Relaxed structures: TiTaAl6

Biaxial strain was applied to TiTaAl6 in the (001) plane. Positive strain is tensile. Indices refer to the conventional cell of the ordered crystal (C2/m). On the tetragonal axes of the simpler crystal in which Ti and Ta aren't told apart, (001) is of the type {101}. The atoms and the rest of the lattice relaxed, so that the only stress is the imposed one.

TiTaAl6 (C2/m), -2% biaxial strain in the (001) plane, relaxed in PBEsol (VASP):
{"group": "C2/m", "cell": {"a": 9.179, "b": 3.74, "c": 7.704, "beta": 113.6}, "sites": [["Al", "4i", 0.0018, 0.5, 0.2543], ["Al", "4i", 0.2488, 0.5, 0.6243], ["Al", "4i", 0.2493, 0, 0.8751], ["Ta", "2a", 0, 0, 0], ["Ti", "2c", 0, 0, 0.5]]}

TiTaAl6 (C2/m), -1% biaxial strain in the (001) plane, relaxed in PBEsol (VASP):
{"group": "C2/m", "cell": {"a": 9.273, "b": 3.779, "c": 7.671, "beta": 113.86}, "sites": [["Al", "4i", 0.0016, 0.5, 0.2542], ["Al", "4i", 0.249, 0.5, 0.6246], ["Al", "4i", 0.2495, 0, 0.875], ["Ta", "2a", 0, 0, 0], ["Ti", "2c", 0, 0, 0.5]]}

TiTaAl6 (C2/m), +1% biaxial strain in the (001) plane, relaxed in PBEsol (VASP):
{"group": "C2/m", "cell": {"a": 9.46, "b": 3.855, "c": 7.606, "beta": 114.32}, "sites": [["Al", "4i", 0.0013, 0.5, 0.2539], ["Al", "4i", 0.2493, 0.5, 0.6252], ["Al", "4i", 0.2497, 0, 0.8746], ["Ta", "2a", 0, 0, 0], ["Ti", "2c", 0, 0, 0.5]]}

TiTaAl6 (C2/m), +2% biaxial strain in the (001) plane, relaxed in PBEsol (VASP):
{"group": "C2/m", "cell": {"a": 9.554, "b": 3.893, "c": 7.574, "beta": 114.51}, "sites": [["Al", "4i", 0.0012, 0.5, 0.2538], ["Al", "4i", 0.2495, 0.5, 0.6256], ["Al", "4i", 0.2497, 0, 0.8744], ["Ta", "2a", 0, 0, 0], ["Ti", "2c", 0, 0, 0.5]]}

TiTaAl6 (C2/m), +2% biaxial strain in the (001) plane, other dimensions held, relaxed in PBEsol (VASP):
{"group": "C2/m", "cell": {"a": 9.554, "b": 3.893, "c": 7.664, "beta": 114.52}, "sites": [["Al", "4i", 0.0015, 0.5, 0.2535], ["Al", "4i", 0.2493, 0.5, 0.6257], ["Al", "4i", 0.2497, 0, 0.8747], ["Ta", "2a", 0, 0, 0], ["Ti", "2c", 0, 0, 0.5]]}
